Relaxed structures: KLaO2

In KLaO2, one K atom in 8 was replaced by Ca, Sr or Au. All runs used one cell of 32 atoms, in which the atoms and the lattice relaxed.

KLaO2 (P63/mmc), relaxed in r2SCAN+D3(BJ)-ATM:
{"group": "P6_3/mmc", "cell": {"a": 3.697, "c": 12.483}, "sites": [["K", "2c", "1/3", "2/3", 0.25], ["La", "2a", 0, 0, 0], ["O", "4f", "1/3", "2/3", 0.5967]]}

Ca substituting for K in KLaO2 (P63/mmc), 1 in 8, relaxed in r2SCAN:
{"group": "P-6m2", "cell": {"a": 7.388, "c": 12.301}, "sites": [["Ca", "1a", 0, 0, 0], ["K", "1f", "2/3", "1/3", 0.5], ["K", "3j", 0.5037, 0.0073, 0], ["K", "3k", 0.1686, 0.3371, 0.5], ["La", "2h", "1/3", "2/3", 0.2414], ["La", "6n", 0.3312, 0.1656, 0.2472], ["O", "2g", 0, 0, 0.3472], ["O", "2i", "2/3", "1/3", 0.1536], ["O", "6n", 0.0132, 0.5066, 0.3415], ["O", "6n", 0.153, 0.306, 0.137]]}

Ca substituting for K in KLaO2 (P63/mmc), 1 in 8, relaxed in PBEsol:
{"group": "P-6m2", "cell": {"a": 7.336, "c": 12.196}, "sites": [["Ca", "1a", 0, 0, 0], ["K", "1f", "2/3", "1/3", 0.5], ["K", "3j", 0.5038, 0.0075, 0], ["K", "3k", 0.1686, 0.3372, 0.5], ["La", "2h", "1/3", "2/3", 0.2409], ["La", "6n", 0.3312, 0.1656, 0.2473], ["O", "2g", 0, 0, 0.3468], ["O", "2i", "2/3", "1/3", 0.154], ["O", "6n", 0.0134, 0.5067, 0.341], ["O", "6n", 0.1532, 0.3065, 0.1373]]}

Ca substituting for K in KLaO2 (P63/mmc), 1 in 8, relaxed in r2SCAN+D3(BJ)-ATM:
{"group": "P-6m2", "cell": {"a": 7.367, "c": 12.238}, "sites": [["Ca", "1a", 0, 0, 0], ["K", "1f", "2/3", "1/3", 0.5], ["K", "3j", 0.504, 0.0081, 0], ["K", "3k", 0.1689, 0.3379, 0.5], ["La", "2h", "1/3", "2/3", 0.2405], ["La", "6n", 0.3312, 0.1656, 0.2476], ["O", "2g", 0, 0, 0.3481], ["O", "2i", "2/3", "1/3", 0.1532], ["O", "6n", 0.0132, 0.5066, 0.3421], ["O", "6n", 0.1531, 0.3063, 0.1367]]}

Sr substituting for K in KLaO2 (P63/mmc), 1 in 8, spin-polarized, relaxed in r2SCAN:
{"group": "P-6m2", "cell": {"a": 7.396, "c": 12.415}, "sites": [["K", "1f", "2/3", "1/3", 0.5], ["K", "3j", 0.5032, 0.0064, 0], ["K", "3k", 0.1685, 0.337, 0.5], ["La", "2h", "1/3", "2/3", 0.2432], ["La", "6n", 0.3327, 0.1663, 0.2497], ["O", "2g", 0, 0, 0.3473], ["O", "2i", "2/3", "1/3", 0.1546], ["O", "6n", 0.0098, 0.5049, 0.3435], ["O", "6n", 0.1573, 0.3146, 0.1418], ["Sr", "1a", 0, 0, 0]]}

Sr substituting for K in KLaO2 (P63/mmc), 1 in 8, spin-polarized, relaxed in PBEsol:
{"group": "P-6m2", "cell": {"a": 7.346, "c": 12.312}, "sites": [["K", "1f", "2/3", "1/3", 0.5], ["K", "3j", 0.5034, 0.0068, 0], ["K", "3k", 0.1686, 0.3372, 0.5], ["La", "2h", "1/3", "2/3", 0.2427], ["La", "6n", 0.3326, 0.1663, 0.2497], ["O", "2g", 0, 0, 0.3468], ["O", "2i", "2/3", "1/3", 0.1553], ["O", "6n", 0.0102, 0.5051, 0.3428], ["O", "6n", 0.1573, 0.3145, 0.1421], ["Sr", "1a", 0, 0, 0]]}

Sr substituting for K in KLaO2 (P63/mmc), 1 in 8, spin-polarized, relaxed in r2SCAN+D3(BJ)-ATM:
{"group": "P-6m2", "cell": {"a": 7.375, "c": 12.352}, "sites": [["K", "1f", "2/3", "1/3", 0.5], ["K", "3j", 0.5035, 0.007, 0], ["K", "3k", 0.1688, 0.3376, 0.5], ["La", "2h", "1/3", "2/3", 0.2426], ["La", "6n", 0.3327, 0.1664, 0.2501], ["O", "2g", 0, 0, 0.3481], ["O", "2i", "2/3", "1/3", 0.1542], ["O", "6n", 0.0098, 0.5049, 0.3441], ["O", "6n", 0.1574, 0.3148, 0.1415], ["Sr", "1a", 0, 0, 0]]}

Au substituting for K in KLaO2 (P63/mmc), 1 in 8, relaxed in r2SCAN:
32
Lattice="7.4524 0.022 -0.1955 -3.7072 6.421 0.391 -0.3282 0.5685 12.6125" pbc="T T T"
La 5.726 2.921 0.049
La 2.025 2.91 0.115
O 5.693 0.717 0.92
O 2.106 0.689 1.026
O 3.912 4.011 1.225
O 0.167 3.885 1.622
K 3.753 2.161 3.096
Au 0.661 2.713 3.248
K -2.032 5.439 3.444
K 1.729 5.667 3.401
O 1.429 1.699 4.875
O 5.156 1.647 5.186
O 3.411 4.879 5.272
O -0.37 4.976 5.471
La 7.081 0.574 6.057
La 3.376 0.545 6.32
La 1.514 3.795 6.381
La 5.248 3.773 6.363
O -0.263 2.618 7.6
O 3.372 2.675 7.561
O 1.559 5.858 7.704
O -2.208 5.88 7.84
K 1.561 1.513 9.434
K 5.34 1.513 9.359
K 3.455 4.705 9.555
K -0.256 4.66 9.675
O 3.506 2.487 11.406
O -0.212 2.528 11.509
O 1.656 5.648 11.549
O -2.066 5.634 11.66
La 3.545 6.724 12.747
La -0.187 6.716 12.789

Au substituting for K in KLaO2 (P63/mmc), 1 in 8, relaxed in PBEsol:
32
Lattice="7.4019 0.0234 -0.196 -3.6807 6.3751 0.392 -0.3295 0.5707 12.5081" pbc="T T T"
La 5.686 2.901 0.047
La 2.01 2.889 0.12
O 5.656 0.71 0.904
O 2.082 0.683 1.011
O 3.885 3.984 1.208
O 0.165 3.865 1.613
K 3.735 2.17 3.078
Au 0.662 2.699 3.223
K -2.005 5.409 3.419
K 1.74 5.624 3.368
O 1.424 1.685 4.833
O 5.118 1.643 5.15
O 3.387 4.847 5.237
O -0.373 4.937 5.435
La 7.03 0.573 6.006
La 3.347 0.546 6.261
La 5.211 3.75 6.317
La 1.501 3.771 6.325
O -0.263 2.6 7.533
O 3.346 2.658 7.496
O 1.546 5.821 7.63
O -2.196 5.841 7.775
K 5.297 1.505 9.281
K 1.549 1.505 9.355
K 3.426 4.675 9.477
K -0.257 4.635 9.599
O 3.478 2.474 11.323
O -0.215 2.518 11.42
O 1.639 5.614 11.458
O -2.056 5.598 11.571
La 3.517 6.683 12.636
La -0.189 6.671 12.693

Au substituting for K in KLaO2 (P63/mmc), 1 in 8, relaxed in r2SCAN+D3(BJ)-ATM:
32
Lattice="7.4328 0.0225 -0.1836 -3.697 6.4033 0.3672 -0.3096 0.5362 12.5183" pbc="T T T"
La 2.013 2.917 0.116
La 5.703 2.928 0.054
O 5.666 0.734 0.935
O 2.093 0.701 1.03
O 3.89 4.018 1.227
O 0.155 3.893 1.615
K 3.747 2.148 3.071
Au 0.656 2.693 3.219
K -2.019 5.418 3.403
K 1.73 5.643 3.367
O 1.445 1.659 4.823
O 5.161 1.608 5.135
O 3.42 4.831 5.211
O -0.351 4.934 5.408
La 7.08 0.543 6.017
La 3.381 0.518 6.274
La 5.254 3.734 6.308
La 1.529 3.756 6.322
O -0.248 2.584 7.541
O 3.38 2.644 7.508
O 1.57 5.817 7.639
O -2.188 5.836 7.77
K 5.342 1.487 9.295
K 1.572 1.487 9.369
K 3.462 4.671 9.478
K -0.24 4.626 9.587
O 3.509 2.459 11.317
O -0.2 2.501 11.415
O 1.665 5.613 11.448
O -2.051 5.598 11.554
La 3.547 6.691 12.649
La -0.175 6.677 12.682
